Relaxed structures: La2NiGeO6

In La2NiGeO6, every Ge atom was replaced by Si, Ti or Sn. Each began in the structure of La2NiGeO6, and the atoms and the lattice relaxed within its symmetry.

La2NiSnO6 (P4/mmm), held on the lattice of La2NiGeO6, spin-polarized, relaxed in PBEsol (VASP):
{"group": "P4/mmm", "cell": {"a": 3.816, "c": 7.767}, "sites": [["La", "2h", 0.5, 0.5, 0.2823], ["Ni", "1b", 0, 0, 0.5], ["O", "2e", 0, 0.5, 0.5], ["O", "2f", 0, 0.5, 0], ["O", "2g", 0, 0, 0.2559], ["Sn", "1a", 0, 0, 0]]}
